Computed properties of HfNbCGe (P-3m1)

HfNbCGe was derived from HfNbCSn (P-3m1) by replacing Sn by Ge.

How was it computed?
Structure relaxed by r2SCAN in the program VASP. Also run on that structure: RPA@r2SCAN (VASP). Relaxed separately: the machine-learned potential PET-OMAD-S.

Computing times, on virtual CPUs of a shared Intel Xeon server
Method | k-points | One run
r2SCAN (VASP) | 14×14×3 | not given
RPA@r2SCAN (VASP) | n/a | not given
PET-OMAD-S | n/a | under 1 s on 1 CPU
PBEsol+DMFT (w2dynamics) | 12×12×2 | 12 min on 8 CPUs
One run is the wall time to compute the 8-atom cell from scratch, at fixed geometry with those k-points, plus any analysis of its bands, orbitals and charges, which differs between methods. The RPA's time for a cell covers about twenty starts of its program, on the primitive cell and several k-meshes, which count as one run. DMFT's k-points and times are for primitive cells, which can have fewer atoms, and one run covers its bands and all the iterations of its loop.

The formation energy's elemental references include diamond-cubic C. The RPA's numerical error is about 5 meV per atom in a crystal with a clear gap and 15 in one without, or at times three times that, so it doesn't resolve smaller differences. The density of states is a broadened average over interpolated bands, and can be 20% or more from the value at the Fermi level itself.

What does the calculation predict?
Property | Method and value
Formation energy (eV/atom) | r2SCAN gives −0.783, RPA@r2SCAN gives −0.739, PET-OMAD-S gives −0.759
Volume per atom (Å³) | r2SCAN gives 15.04, PET-OMAD-S gives 14.82
Bulk modulus (GPa) | PET-OMAD-S gives 160
Density of states at E_F (states/eV per atom) | r2SCAN gives 0.36

It has no band gap in r2SCAN, and the states at the Fermi level are mainly Nb d and Hf d. Dynamical mean-field theory (PBEsol+DMFT in w2dynamics; U = 3 eV and J = 0.48 eV on Nb d) describes the paramagnet at 600 K. Such results depend on U and J. The paramagnet is a Fermi liquid. It has a mass enhancement of 1.0 and no large unscreened d moment.

What is known of its stability?
At 0 K, PET-OMAD-S finds no imaginary vibration in a supercell of 32 atoms.

Where are the atoms?
The crystal is trigonal (P-3m1). Its primitive cell in JSON:
{"lattice_angstrom": [[3.2685, 0.0, 0.0], [-1.6342, 2.8306, 0.0], [0.0, 0.0, 13.0081]], "species": ["C", "C", "Nb", "Nb", "Ge", "Ge", "Hf", "Hf"], "fractional": [[0.0, 0.0, 0.0], [0.0, 0.0, 0.5], [0.3333, 0.6667, 0.4116], [0.6667, 0.3333, 0.5884], [0.3333, 0.6667, 0.7419], [0.6667, 0.3333, 0.2581], [0.3333, 0.6667, 0.097], [0.6667, 0.3333, 0.903]]}